Relaxed structures from a DFT study of Cr on Nb's site in LiNbO3 (R3c)

They can include metastable forms and reference structures, such as a clean host or a free molecule. Learned potentials proposed many of the starting structures, and made any amorphous part.

A periodic cell (CrLi16Nb15O48, charge -2, net moment 3 μB), relaxed in HSE06:
80
Lattice="-5.1376 -8.8986 0 -10.2753 0 0 -5.1376 -2.9662 -9.2559" pbc="T T T"
Li -5.14 -2.961 -9.182
Nb -17.983 -10.379 -8.548
Nb -12.84 -10.381 -8.549
Nb -15.405 -5.927 -8.547
Nb -10.273 -5.93 -8.52
O -14.49 -10.596 -7.671
O -17.337 -8.854 -7.667
O -12.217 -8.845 -7.68
O -14.412 -7.255 -7.667
O -9.298 -7.258 -7.65
O -6.784 -6.167 -7.688
O -11.914 -6.126 -7.656
O -11.824 -2.793 -7.682
O -9.299 -10.618 -7.635
O -14.821 -4.439 -7.625
O -9.616 -4.425 -7.649
O -6.71 -2.745 -7.632
Li -15.411 -8.904 -6.98
Li -10.292 -8.991 -6.917
Li -12.906 -4.384 -6.913
Li -7.612 -4.43 -6.928
Cr -5.137 -2.963 -6.348
Nb -12.848 -7.413 -6.226
Nb -7.705 -7.417 -6.228
Nb -10.275 -2.962 -6.228
O -16.063 -10.338 -5.354
O -13.845 -8.744 -5.354
O -11.222 -7.619 -5.356
O -8.342 -5.902 -5.367
O -11.268 -4.276 -5.366
O -10.853 -10.299 -5.307
O -8.671 -8.726 -5.337
O -16.338 -7.615 -5.344
O -13.501 -5.926 -5.337
O -6.204 -4.246 -5.302
O -13.772 -3.246 -5.302
O -8.664 -3.144 -5.325
Li -12.782 -10.402 -4.696
Li -5.142 -5.864 -4.691
Li -2.616 -1.52 -4.692
Li -10.269 -5.929 -4.588
Nb -10.32 -9 -3.974
Nb -12.906 -4.355 -3.976
Nb -7.592 -4.437 -3.977
Nb -15.411 -8.896 -3.907
O -9.673 -7.399 -3.067
O -11.848 -5.721 -3.064
O -9.313 -4.69 -3.071
O -11.945 -9.123 -3.02
O -6.77 -9.094 -3.025
O -14.76 -7.396 -3.018
O -6.688 -5.783 -3.017
O -4.212 -4.675 -3.002
O -12.198 -2.899 -3.018
O -7.076 -2.922 -2.992
O -9.3 -1.319 -3.019
O -4.132 -1.316 -2.997
Li -12.794 -7.365 -2.351
Li -7.771 -7.405 -2.354
Li -10.248 -3.033 -2.36
Li -5.135 -2.97 -2.335
Nb -10.277 -5.929 -1.705
Nb -5.15 -5.933 -1.601
Nb -7.705 -1.47 -1.6
Nb -2.563 -1.487 -1.599
O -11.303 -7.224 -0.758
O -10.883 -4.404 -0.754
O -13.495 -8.865 -0.703
O -8.34 -8.871 -0.707
O -6.131 -7.253 -0.707
O -8.653 -6.173 -0.745
O -13.796 -6.141 -0.697
O -5.78 -4.413 -0.713
O -8.706 -2.784 -0.706
O -3.568 -2.799 -0.713
O -11.214 -1.678 -0.695
O -6.077 -1.688 -0.703
Li -10.29 -8.844 -0.038
Li -12.793 -4.458 -0.036
Li -7.737 -4.478 -0.037

A periodic cell (CrLi16Nb15O48, charge -3, net moment 4 μB), relaxed in HSE06:
80
Lattice="-5.1376 -8.8986 0 -10.2753 0 0 -5.1376 -2.9662 -9.2559" pbc="T T T"
Li -5.141 -2.951 -9.175
Nb -12.832 -10.419 -8.593
Nb -10.257 -5.97 -8.578
Nb -17.98 -10.368 -8.545
Nb -15.409 -5.927 -8.548
O -14.499 -10.586 -7.656
O -17.323 -8.861 -7.658
O -14.423 -7.249 -7.669
O -6.784 -6.164 -7.688
O -11.84 -2.794 -7.682
O -9.303 -10.609 -7.633
O -12.259 -8.86 -7.637
O -9.284 -7.273 -7.649
O -11.917 -6.12 -7.636
O -14.813 -4.435 -7.63
O -9.655 -4.437 -7.608
O -6.705 -2.762 -7.63
Li -15.394 -8.903 -6.969
Li -10.312 -9 -6.932
Li -12.905 -4.383 -6.927
Li -7.615 -4.427 -6.922
Nb -12.808 -7.4 -6.278
Nb -10.236 -2.97 -6.276
Cr -5.143 -2.965 -6.347
Nb -7.715 -7.417 -6.229
O -11.204 -7.619 -5.354
O -8.351 -5.907 -5.364
O -16.062 -10.34 -5.339
O -10.865 -10.299 -5.305
O -13.856 -8.691 -5.314
O -8.669 -8.738 -5.333
O -16.35 -7.609 -5.345
O -13.502 -5.918 -5.323
O -6.205 -4.263 -5.31
O -11.271 -4.226 -5.322
O -13.782 -3.238 -5.306
O -8.643 -3.142 -5.324
Li -12.793 -10.369 -4.727
Li -5.153 -5.877 -4.703
Li -12.875 -1.536 -4.713
Li -10.274 -5.919 -4.59
Nb -10.323 -9.001 -3.972
Nb -15.393 -8.932 -3.961
Nb -12.906 -4.39 -4.027
Nb -7.59 -4.424 -3.97
O -9.667 -7.398 -3.067
O -11.84 -5.736 -3.059
O -9.31 -4.684 -3.072
O -11.948 -9.116 -3.019
O -6.772 -9.09 -3.007
O -14.8 -7.416 -2.972
O -6.695 -5.781 -3.023
O -4.213 -4.66 -2.978
O -12.236 -2.917 -2.983
O -7.056 -2.928 -2.986
O -9.287 -1.336 -3.019
O -4.147 -1.312 -2.995
Li -12.808 -7.367 -2.359
Li -7.76 -7.403 -2.35
Li -10.266 -3.047 -2.365
Li -5.119 -2.973 -2.309
Nb -10.285 -5.937 -1.705
Nb -5.109 -5.934 -1.653
Nb -2.523 -1.477 -1.654
Nb -7.713 -1.47 -1.601
O -11.299 -7.237 -0.757
O -8.663 -6.164 -0.753
O -10.891 -4.404 -0.758
O -13.506 -8.872 -0.696
O -8.343 -8.866 -0.693
O -6.142 -7.199 -0.656
O -13.774 -6.145 -0.697
O -5.78 -4.407 -0.69
O -8.701 -2.795 -0.706
O -3.578 -2.747 -0.675
O -11.195 -1.678 -0.695
O -6.088 -1.677 -0.703
Li -12.802 -4.432 -0.063
Li -10.275 -8.857 -0.038
Li -7.724 -4.494 -0.039

A periodic cell (CrLi16Nb15O48, charge +1), relaxed in DD-RSH-CAM:
80
Lattice="-5.1376 -8.8986 0 -10.2753 0 0 -5.1376 -2.9662 -9.2559" pbc="T T T"
Li -12.837 -7.409 -9.252
Li -7.712 -7.411 -9.252
Li -10.274 -2.97 -9.252
Li -5.136 -2.964 -9.21
Nb -10.273 -5.93 -8.551
Nb -18.029 -10.396 -8.517
Nb -12.805 -10.414 -8.516
Nb -15.401 -5.883 -8.52
O -9.351 -10.652 -7.667
O -9.256 -7.209 -7.664
O -11.891 -6.184 -7.667
O -14.82 -4.379 -7.666
O -9.68 -4.412 -7.664
O -6.658 -2.775 -7.668
O -14.452 -10.639 -7.643
O -17.397 -8.867 -7.638
O -12.221 -8.879 -7.631
O -14.392 -7.198 -7.639
O -6.751 -6.151 -7.633
O -11.852 -2.774 -7.632
Li -15.412 -8.9 -6.971
Li -10.242 -8.901 -7.013
Li -12.853 -4.481 -7.012
Li -7.717 -4.424 -7.014
Nb -12.852 -7.435 -6.244
Nb -7.687 -7.408 -6.246
Cr -5.138 -2.966 -6.188
Nb -10.29 -2.949 -6.243
O -10.864 -10.549 -5.511
O -5.985 -4.135 -5.512
O -13.982 -3.114 -5.502
O -8.754 -8.681 -5.353
O -13.419 -5.879 -5.354
O -16.018 -10.343 -5.345
O -13.862 -8.7 -5.345
O -16.368 -7.653 -5.338
O -11.22 -7.701 -5.335
O -8.273 -5.859 -5.344
O -11.342 -4.235 -5.346
O -8.659 -3.235 -5.347
Li -10.277 -5.929 -4.71
Li -7.695 -10.3 -4.606
Li -15.35 -5.977 -4.607
Li -7.78 -1.512 -4.606
Nb -15.411 -8.896 -3.901
Nb -10.226 -8.798 -3.882
Nb -12.781 -4.536 -3.881
Nb -7.816 -4.457 -3.879
O -11.869 -9.154 -3.083
O -6.695 -5.707 -3.08
O -4.19 -4.688 -3.093
O -12.262 -2.944 -3.08
O -7.099 -2.931 -3.087
O -4.126 -1.285 -3.088
O -6.763 -9.133 -3.038
O -14.799 -7.378 -3.035
O -9.625 -7.351 -2.984
O -11.829 -5.786 -2.986
O -9.374 -4.662 -2.985
O -9.265 -1.292 -3.035
Li -5.136 -2.968 -2.383
Li -12.858 -7.462 -2.292
Li -7.658 -7.408 -2.292
Li -10.306 -2.93 -2.293
Nb -5.136 -5.921 -1.608
Nb -7.699 -1.488 -1.609
Nb -2.581 -1.484 -1.607
Nb -10.278 -5.932 -1.492
O -13.433 -8.86 -0.74
O -8.316 -8.868 -0.72
O -11.274 -7.242 -0.678
O -6.165 -7.203 -0.74
O -13.804 -6.163 -0.712
O -8.649 -6.138 -0.672
O -10.914 -4.418 -0.679
O -5.748 -4.407 -0.736
O -8.715 -2.764 -0.718
O -3.587 -2.775 -0.736
O -11.237 -1.735 -0.733
O -6.085 -1.718 -0.728

A periodic cell (CrLi16Nb15O48, net moment 1 μB), relaxed in DD-RSH-CAM:
80
Lattice="-5.1376 -8.8986 0 -10.2753 0 0 -5.1376 -2.9662 -9.2559" pbc="T T T"
Li -5.141 -2.964 -9.173
Nb -18.034 -10.383 -8.519
Nb -12.808 -10.408 -8.522
Nb -15.403 -5.896 -8.526
Nb -10.264 -5.933 -8.537
O -14.46 -10.636 -7.657
O -17.377 -8.862 -7.654
O -14.4 -7.218 -7.652
O -9.273 -7.225 -7.655
O -11.897 -6.174 -7.671
O -6.766 -6.18 -7.672
O -6.652 -2.752 -7.659
O -9.343 -10.615 -7.642
O -12.241 -8.863 -7.649
O -14.844 -4.416 -7.633
O -9.672 -4.421 -7.65
O -11.854 -2.771 -7.65
Li -15.412 -8.897 -6.973
Li -12.873 -4.463 -7.003
Li -10.288 -8.964 -6.923
Li -7.63 -4.424 -6.938
Nb -12.853 -7.42 -6.247
Nb -7.691 -7.414 -6.241
Nb -10.29 -2.944 -6.244
Cr -5.14 -2.938 -6.177
O -14 -3.125 -5.473
O -10.891 -10.421 -5.398
O -16.029 -10.334 -5.357
O -13.448 -5.864 -5.367
O -8.275 -5.873 -5.365
O -11.359 -4.227 -5.36
O -6.135 -4.113 -5.4
O -13.859 -8.696 -5.349
O -8.722 -8.695 -5.348
O -11.236 -7.671 -5.347
O -16.36 -7.642 -5.341
O -8.693 -3.197 -5.329
Li -15.405 -5.875 -4.7
Li -7.683 -1.51 -4.664
Li -7.689 -10.302 -4.608
Li -10.221 -5.942 -4.648
Nb -15.397 -8.892 -3.907
Nb -10.274 -8.903 -3.93
Nb -12.79 -4.533 -3.893
Nb -7.713 -4.429 -3.925
O -6.674 -5.719 -3.071
O -9.328 -4.703 -3.052
O -4.184 -4.683 -3.078
O -12.256 -2.947 -3.084
O -4.124 -1.304 -3.063
O -11.894 -9.151 -3.048
O -6.757 -9.134 -3.041
O -14.787 -7.387 -3.023
O -9.663 -7.403 -3.039
O -11.837 -5.787 -3.014
O -7.108 -2.93 -3.017
O -9.27 -1.292 -3.031
Li -5.13 -2.974 -2.359
Li -12.835 -7.454 -2.28
Li -7.693 -7.417 -2.342
Li -10.271 -2.982 -2.328
Nb -10.252 -5.952 -1.562
Nb -5.136 -5.926 -1.612
Nb -7.702 -1.481 -1.595
Nb -2.574 -1.486 -1.609
O -13.457 -8.857 -0.716
O -8.312 -8.875 -0.719
O -11.271 -7.233 -0.712
O -6.154 -7.209 -0.731
O -13.795 -6.159 -0.718
O -8.632 -6.163 -0.712
O -10.883 -4.43 -0.735
O -5.743 -4.41 -0.737
O -8.718 -2.768 -0.709
O -3.584 -2.775 -0.73
O -11.233 -1.735 -0.728
O -6.091 -1.708 -0.71
Li -10.286 -8.885 -0.003
Li -12.816 -4.45 -0.004
Li -7.702 -4.45 -0.005

A periodic cell (CrLi16Nb15O48, charge -1, net moment 2 μB), relaxed in DD-RSH-CAM:
80
Lattice="-5.1376 -8.8986 0 -10.2753 0 0 -5.1376 -2.9662 -9.2559" pbc="T T T"
Li -5.129 -2.957 -9.175
Nb -17.996 -10.377 -8.539
Nb -12.813 -10.409 -8.524
Nb -15.409 -5.894 -8.526
Nb -10.27 -5.928 -8.527
O -14.456 -10.623 -7.665
O -17.357 -8.856 -7.668
O -12.238 -8.861 -7.668
O -14.406 -7.213 -7.662
O -9.281 -7.231 -7.655
O -11.896 -6.154 -7.658
O -6.769 -6.176 -7.678
O -11.817 -2.766 -7.686
O -9.287 -10.631 -7.609
O -14.87 -4.398 -7.609
O -9.648 -4.426 -7.647
O -6.656 -2.741 -7.608
Li -15.41 -8.9 -6.983
Li -10.279 -8.976 -6.932
Li -12.906 -4.394 -6.938
Li -7.609 -4.429 -6.91
Nb -12.853 -7.418 -6.237
Nb -7.703 -7.419 -6.235
Nb -10.28 -2.956 -6.233
Cr -5.119 -2.925 -6.244
O -10.848 -10.407 -5.369
O -16.039 -10.338 -5.359
O -13.857 -8.715 -5.358
O -8.703 -8.713 -5.352
O -11.235 -7.67 -5.357
O -8.311 -5.906 -5.363
O -11.324 -4.235 -5.372
O -13.89 -3.23 -5.369
O -16.36 -7.636 -5.342
O -13.471 -5.913 -5.348
O -6.181 -4.2 -5.306
O -8.69 -3.178 -5.32
Li -5.148 -5.865 -4.699
Li -12.888 -1.511 -4.708
Li -7.665 -1.514 -4.687
Li -10.261 -5.913 -4.612
Nb -7.607 -4.433 -3.971
Nb -15.411 -8.895 -3.911
Nb -10.284 -8.941 -3.95
Nb -12.883 -4.432 -3.945
O -11.908 -9.153 -3.052
O -9.681 -7.421 -3.058
O -11.853 -5.714 -3.065
O -9.308 -4.724 -3.067
O -12.25 -2.919 -3.059
O -6.759 -9.121 -3.031
O -14.788 -7.395 -3.022
O -6.683 -5.757 -3.022
O -4.199 -4.687 -3.018
O -7.106 -2.935 -2.994
O -9.283 -1.294 -3.026
O -4.132 -1.303 -3.032
Li -10.251 -3.017 -2.373
Li -12.805 -7.395 -2.334
Li -7.732 -7.41 -2.344
Li -5.139 -2.97 -2.343
Nb -10.25 -5.903 -1.636
Nb -5.148 -5.934 -1.597
Nb -7.707 -1.474 -1.599
Nb -2.567 -1.486 -1.607
O -11.293 -7.2 -0.761
O -13.462 -8.86 -0.712
O -8.31 -8.873 -0.711
O -6.139 -7.234 -0.702
O -13.804 -6.158 -0.702
O -8.653 -6.177 -0.725
O -10.873 -4.401 -0.743
O -5.755 -4.419 -0.717
O -8.719 -2.755 -0.697
O -3.58 -2.773 -0.725
O -11.232 -1.709 -0.708
O -6.092 -1.705 -0.71
Li -10.288 -8.853 -0.036
Li -12.811 -4.452 -0.026
Li -7.722 -4.462 -0.025

A periodic cell (CrLi16Nb15O48, charge -2, net moment 3 μB), relaxed in DD-RSH-CAM:
80
Lattice="-5.1376 -8.8986 0 -10.2753 0 0 -5.1376 -2.9662 -9.2559" pbc="T T T"
Li -5.14 -2.961 -9.193
Nb -17.986 -10.377 -8.544
Nb -12.841 -10.384 -8.544
Nb -15.404 -5.925 -8.543
Nb -10.273 -5.931 -8.521
O -14.477 -10.61 -7.67
O -17.355 -8.858 -7.666
O -12.24 -8.851 -7.677
O -14.407 -7.236 -7.666
O -6.768 -6.182 -7.684
O -11.898 -6.147 -7.651
O -11.819 -2.771 -7.677
O -9.296 -10.629 -7.639
O -9.287 -7.234 -7.646
O -14.832 -4.435 -7.631
O -9.642 -4.427 -7.645
O -6.701 -2.737 -7.637
Li -15.41 -8.903 -6.982
Li -10.295 -8.992 -6.913
Li -12.906 -4.38 -6.909
Li -7.611 -4.432 -6.924
Cr -5.137 -2.963 -6.353
Nb -12.85 -7.413 -6.225
Nb -7.705 -7.419 -6.226
Nb -10.272 -2.96 -6.225
O -11.237 -7.632 -5.351
O -8.324 -5.91 -5.362
O -11.273 -4.256 -5.361
O -16.042 -10.342 -5.35
O -10.845 -10.298 -5.31
O -13.853 -8.722 -5.35
O -8.677 -8.711 -5.336
O -16.353 -7.633 -5.34
O -13.484 -5.929 -5.337
O -6.21 -4.241 -5.307
O -13.775 -3.255 -5.305
O -8.674 -3.157 -5.326
Li -12.78 -10.401 -4.704
Li -5.144 -5.863 -4.698
Li -2.618 -1.523 -4.699
Li -10.27 -5.929 -4.583
Nb -10.318 -9.008 -3.977
Nb -12.915 -4.354 -3.978
Nb -7.587 -4.429 -3.98
Nb -15.411 -8.897 -3.907
O -9.692 -7.402 -3.07
O -11.84 -5.704 -3.066
O -9.3 -4.705 -3.073
O -11.926 -9.138 -3.016
O -6.756 -9.111 -3.023
O -14.783 -7.398 -3.017
O -6.683 -5.759 -3.012
O -4.2 -4.686 -3.001
O -12.222 -2.907 -3.014
O -7.091 -2.926 -2.993
O -9.291 -1.298 -3.017
O -4.128 -1.3 -2.996
Li -12.791 -7.362 -2.359
Li -7.775 -7.402 -2.362
Li -10.248 -3.036 -2.368
Li -5.134 -2.969 -2.337
Nb -10.277 -5.928 -1.707
Nb -5.147 -5.93 -1.598
Nb -7.705 -1.474 -1.598
Nb -2.566 -1.487 -1.597
O -11.312 -7.206 -0.757
O -10.862 -4.404 -0.754
O -13.471 -8.871 -0.702
O -8.323 -8.872 -0.708
O -6.139 -7.23 -0.706
O -13.804 -6.155 -0.699
O -8.664 -6.191 -0.746
O -5.758 -4.417 -0.71
O -8.713 -2.77 -0.707
O -3.576 -2.776 -0.71
O -11.229 -1.696 -0.694
O -6.092 -1.705 -0.701
Li -10.293 -8.843 -0.042
Li -12.79 -4.456 -0.039
Li -7.737 -4.482 -0.04

A periodic cell (CrLi16Nb15O48, charge -3, net moment 4 μB), relaxed in DD-RSH-CAM:
80
Lattice="-5.1376 -8.8986 0 -10.2753 0 0 -5.1376 -2.9662 -9.2559" pbc="T T T"
Li -5.141 -2.949 -9.189
Nb -12.824 -10.422 -8.591
Nb -10.258 -5.973 -8.576
Nb -17.987 -10.369 -8.543
Nb -15.408 -5.923 -8.547
O -14.485 -10.602 -7.655
O -17.344 -8.864 -7.657
O -14.42 -7.23 -7.665
O -6.767 -6.18 -7.682
O -11.835 -2.77 -7.676
O -9.3 -10.62 -7.637
O -12.284 -8.865 -7.63
O -9.273 -7.25 -7.646
O -11.905 -6.142 -7.633
O -14.824 -4.433 -7.634
O -9.682 -4.436 -7.607
O -6.696 -2.754 -7.634
Li -15.392 -8.907 -6.973
Li -10.316 -9.001 -6.93
Li -12.901 -4.382 -6.925
Li -7.614 -4.43 -6.92
Cr -5.143 -2.965 -6.354
Nb -12.805 -7.401 -6.276
Nb -10.233 -2.973 -6.274
Nb -7.718 -7.418 -6.225
O -8.333 -5.914 -5.359
O -16.039 -10.341 -5.339
O -10.856 -10.298 -5.309
O -13.865 -8.67 -5.307
O -8.674 -8.723 -5.333
O -16.364 -7.625 -5.34
O -11.221 -7.632 -5.35
O -13.484 -5.917 -5.326
O -6.209 -4.255 -5.312
O -11.275 -4.205 -5.316
O -13.789 -3.244 -5.307
O -8.652 -3.155 -5.327
Li -12.79 -10.368 -4.736
Li -5.153 -5.877 -4.712
Li -12.872 -1.54 -4.721
Li -10.274 -5.919 -4.586
Nb -10.321 -9.005 -3.976
Nb -15.391 -8.933 -3.958
Nb -12.91 -4.39 -4.031
Nb -7.59 -4.42 -3.973
O -9.686 -7.401 -3.068
O -11.832 -5.72 -3.061
O -9.299 -4.698 -3.074
O -11.93 -9.132 -3.014
O -6.761 -9.11 -3.007
O -14.825 -7.419 -2.97
O -6.692 -5.756 -3.015
O -4.204 -4.677 -2.978
O -12.262 -2.923 -2.975
O -7.073 -2.93 -2.986
O -9.279 -1.316 -3.02
O -4.143 -1.294 -2.992
Li -12.805 -7.366 -2.368
Li -7.761 -7.402 -2.358
Li -10.268 -3.05 -2.375
Li -5.116 -2.975 -2.313
Nb -10.286 -5.934 -1.708
Nb -5.104 -5.934 -1.652
Nb -2.52 -1.48 -1.653
Nb -7.716 -1.472 -1.597
O -11.306 -7.218 -0.753
O -10.871 -4.405 -0.755
O -13.482 -8.876 -0.696
O -8.325 -8.863 -0.696
O -13.781 -6.16 -0.7
O -8.677 -6.18 -0.749
O -5.755 -4.404 -0.686
O -8.708 -2.781 -0.707
O -3.587 -2.724 -0.67
O -11.211 -1.697 -0.694
O -6.104 -1.694 -0.701
O -6.154 -7.173 -0.649
Li -12.799 -4.43 -0.067
Li -10.275 -8.857 -0.041
Li -7.719 -4.499 -0.043

A periodic cell (CrLi16Nb15O48, atomic moments summing to 0.9 μB), relaxed in r2SCAN:
80
Lattice="-5.1376 -8.8986 0 -10.2753 0 0 -5.1376 -2.9662 -9.2559" pbc="T T T"
Li -17.967 -7.421 -9.247
Li -12.856 -7.431 -9.249
Li -10.273 -2.97 -9.249
Li -5.139 -2.966 -9.148
Nb -18.03 -10.402 -8.524
Nb -12.811 -10.405 -8.527
Nb -15.389 -5.88 -8.525
Nb -10.28 -5.937 -8.548
O -14.516 -10.563 -7.669
O -17.318 -8.844 -7.671
O -12.16 -8.824 -7.688
O -14.421 -7.285 -7.666
O -9.297 -7.295 -7.658
O -11.952 -6.095 -7.667
O -6.807 -6.098 -7.67
O -9.593 -4.391 -7.68
O -11.855 -2.847 -7.662
O -9.378 -10.649 -7.61
O -14.773 -4.367 -7.594
O -6.678 -2.782 -7.583
Li -15.414 -8.899 -6.956
Li -7.687 -4.415 -6.959
Li -10.28 -8.973 -6.928
Li -12.896 -4.421 -6.91
Nb -12.851 -7.426 -6.25
Nb -7.686 -7.417 -6.257
Nb -10.275 -2.955 -6.256
Cr -5.135 -2.991 -6.19
O -10.835 -10.419 -5.396
O -16.098 -10.324 -5.362
O -13.829 -8.791 -5.361
O -16.295 -7.591 -5.366
O -11.17 -7.638 -5.373
O -13.519 -5.881 -5.357
O -8.338 -5.838 -5.372
O -11.282 -4.309 -5.364
O -6.003 -4.185 -5.426
O -8.583 -3.159 -5.376
O -13.847 -3.133 -5.374
O -8.677 -8.756 -5.341
Li -7.653 -1.514 -4.691
Li -10.288 -5.962 -4.623
Li -15.381 -5.948 -4.616
Li -2.601 -1.495 -4.638
Nb -15.411 -8.908 -3.92
Nb -10.257 -8.907 -3.937
Nb -12.853 -4.432 -3.949
Nb -7.773 -4.443 -3.912
O -11.953 -9.1 -3.083
O -9.613 -7.347 -3.059
O -6.71 -5.791 -3.086
O -4.257 -4.631 -3.064
O -12.172 -2.89 -3.059
O -7.02 -2.906 -3.077
O -6.811 -9.067 -3.041
O -14.729 -7.36 -3.047
O -11.872 -5.782 -3.039
O -9.396 -4.605 -3.026
O -9.3 -1.374 -3.035
O -4.143 -1.348 -3.015
Li -12.843 -7.418 -2.321
Li -7.724 -7.408 -2.315
Li -10.302 -2.964 -2.27
Li -5.141 -2.97 -2.331
Nb -10.302 -5.946 -1.567
Nb -5.142 -5.931 -1.618
Nb -7.704 -1.48 -1.623
Nb -2.562 -1.487 -1.604
O -13.527 -8.844 -0.73
O -8.372 -8.844 -0.706
O -11.28 -7.312 -0.718
O -6.132 -7.289 -0.728
O -13.76 -6.12 -0.71
O -8.613 -6.112 -0.735
O -10.961 -4.389 -0.718
O -5.824 -4.387 -0.741
O -8.692 -2.831 -0.714
O -3.551 -2.848 -0.725
O -11.161 -1.652 -0.714
O -6.034 -1.664 -0.742
